Computed properties of Mn6C2O (P-421m)

Mn6C2O was derived from Ti6C2O (P42/mnm) by replacing Ti by Mn, then rearranging the C and O atoms into a pattern of space group P-421m.

How was it computed?
Structure relaxed by r2SCAN in our DFT code. Also run on that structure: the hybrid HSE06 (our DFT code).

Computing times, on virtual CPUs of a shared AMD EPYC server
Method | k-points | One run
r2SCAN (our DFT code) | 7×7×4 | 2.6 min on 2 CPUs
r2SCAN (VASP) | 7×7×4 | not given
r2SCAN (our DFT code, second run) | 7×7×4 | 89 s on 2 CPUs
HSE06 (our DFT code) | 7×7×4 | 2.3 min on 16 CPUs
HSE12 (our DFT code) | 7×7×4 | 4.6 min on 16 CPUs
PBEsol+DMFT (w2dynamics) | 8×8×4 | not given
One run is the wall time to compute the 18-atom cell from scratch, at fixed geometry with those k-points, plus any analysis of its bands, orbitals and charges, which differs between methods. DMFT's k-points and times are for primitive cells, which can have fewer atoms, and one run covers its bands and all the iterations of its loop.

r2SCAN tends to overstate a metal's moments. The formation energy's elemental references include diamond-cubic C and antiferromagnetic fcc Mn. HSE06 tends to make a metal's bands too wide and its moments too large, so a GGA is often nearer to measurement. The density of states is a broadened average over interpolated bands, and can be 20% or more from the value at the Fermi level itself. The spins were started parallel, and another order may lie lower. The k-mesh alone can make changes of about 3% in the density of states, so its trend here is hardly resolved.

Where are the atoms?
The crystal is tetragonal (P-421m). Its primitive cell in extended XYZ format, in Å:
18
Lattice="4.7575 0 0 0 4.7575 0 0 0 8.9332" pbc="T T T"
C 0 0 3.058
C 0 0 5.942
C 2.379 2.379 7.375
C 2.379 2.379 4.491
O 2.379 2.379 1.506
O 0 0 8.927
Mn 1.409 1.409 8.832
Mn 3.349 3.349 8.832
Mn 0.955 3.803 4.498
Mn 3.803 0.955 4.498
Mn 1.392 1.392 3.061
Mn 3.334 3.334 5.935
Mn 0.986 3.771 7.372
Mn 3.788 0.97 1.601
Mn 3.365 3.365 3.061
Mn 1.424 1.424 5.935
Mn 3.771 0.986 7.372
Mn 0.97 3.788 1.601

What does the calculation predict?
Formation energy (eV/atom): r2SCAN gives −0.340
Spin moment per atom (μB): r2SCAN gives 2.07, HSE06 gives 2.33
Volume per atom (Å³): r2SCAN gives 11.23
Density of states within 0.4 eV of E_F (states/eV per atom): r2SCAN gives 0.45, HSE06 gives 0.31

It has no band gap in r2SCAN, and the states at the Fermi level are mainly Mn d. It has none in HSE06 or HSE12 either. PBEsol in our DFT code disagrees on the density of states within 0.4 eV of E_F, giving 0.93 states/eV per atom. The machine-learned potential MACE-MPA-0 has no result, as it relaxes the crystal to another structure. Dynamical mean-field theory (PBEsol+DMFT in w2dynamics; U = 6.8 eV and J = 0.76 eV on Mn d; a static U of 8 eV on O p) describes the paramagnet at 600 K. Such results depend on U and J, and some true Mott insulators stay metals. The paramagnet is a bad metal, in which d electrons of Mn scatter too strongly to form quasiparticles, so it has no mass enhancement. It has unscreened d moments of up to 3.6 μB.

What is known of its stability?
At 0 K, PBEsol in our DFT code finds it unstable, with imaginary vibration at the zone centre (down to 75i cm⁻¹). In r2SCAN another ordering, of space group Cmmm, lies 15 meV/atom lower.